V2TiS4Se2 (P3m1)

This crystal was modelled from V2CrS4Se2 (P3m1) by replacing Cr by Ti.

Method
rev-vdW-DF2: plane-wave DFT (VASP), gave the structure
rMS-RPBEl: meta-GGA DFT (VASP), at the rev-vdW-DF2 geometry
r2SCAN+rVV10: meta-GGA DFT (VASP), relaxed for itself

Computing times, on virtual CPUs of a shared AMD EPYC server
Method | k-points | One run
rev-vdW-DF2 (VASP) | 12×12×2 | not given
rMS-RPBEl (VASP) | 12×12×2 | not given
r2SCAN+rVV10 (VASP) | 12×12×2 | not given
HSE06 (VASP) | 7×7×1 | not given
PBEsol+DMFT (w2dynamics) | 12×12×2 | 16 min on 8 CPUs
One run is the wall time to compute the 9-atom cell from scratch, at fixed geometry with those k-points, plus any analysis of its bands, orbitals and charges, which differs between methods. DMFT's k-points and times are for primitive cells, which can have fewer atoms, and one run covers its bands and all the iterations of its loop.

The formation energy's elemental references include the S8 molecule. rMS-RPBEl is a regularised meta-GGA “made simple”, meant for molecules on metals. The density of states is a broadened average over interpolated bands, and can be 20% or more from the value at the Fermi level itself. The spins were started parallel, and another order may lie lower.

Structure
The crystal is trigonal (P3m1). Its primitive cell in JSON:
{"lattice_angstrom": [[-1.6278, -2.8195, 0.0], [3.2556, 0.0, 0.0], [0.0, 0.0, 18.6517]], "species": ["S", "S", "S", "S", "V", "V", "Ti", "Se", "Se"], "fractional": [[0.0, 0.0, 0.5909], [0.0, 0.0, 0.7471], [0.3333, 0.6667, 0.2774], [0.3333, 0.6667, 0.4336], [0.0, 0.0, 0.3555], [0.3333, 0.6667, 0.6687], [0.0, 0.0, 0.0013], [0.3333, 0.6667, 0.0916], [0.3333, 0.6667, 0.9107]]}

Properties
Property | Method and value
Formation energy (eV/atom) | rev-vdW-DF2 gives −0.981, r2SCAN+rVV10 gives −1.076
Spin moment per atom (μB) | rev-vdW-DF2 gives 0.17, rMS-RPBEl gives 0.21, r2SCAN+rVV10 gives 0.22
Volume per atom (Å³) | rev-vdW-DF2 gives 19.02, r2SCAN+rVV10 gives 19.75
Density of states at E_F (states/eV per atom) | rev-vdW-DF2 gives 0.53, rMS-RPBEl gives 0.28, r2SCAN+rVV10 gives 0.16

It has no band gap in rev-vdW-DF2, and the states at the Fermi level are mainly V d. Dynamical mean-field theory (PBEsol+DMFT in w2dynamics; U = 3.7 eV and J = 0.57 eV on Ti d; U = 4.9 eV and J = 0.64 eV on V d; a static U of 3 eV on S p and 3 eV on Se p) describes the paramagnet at 600 K. Such results depend on U and J, and some true Mott insulators stay metals. The paramagnet is a metal whose quasiparticles are damped, so its mass enhancement is rough. It has a mass enhancement of 1.5 and no large unscreened d moment.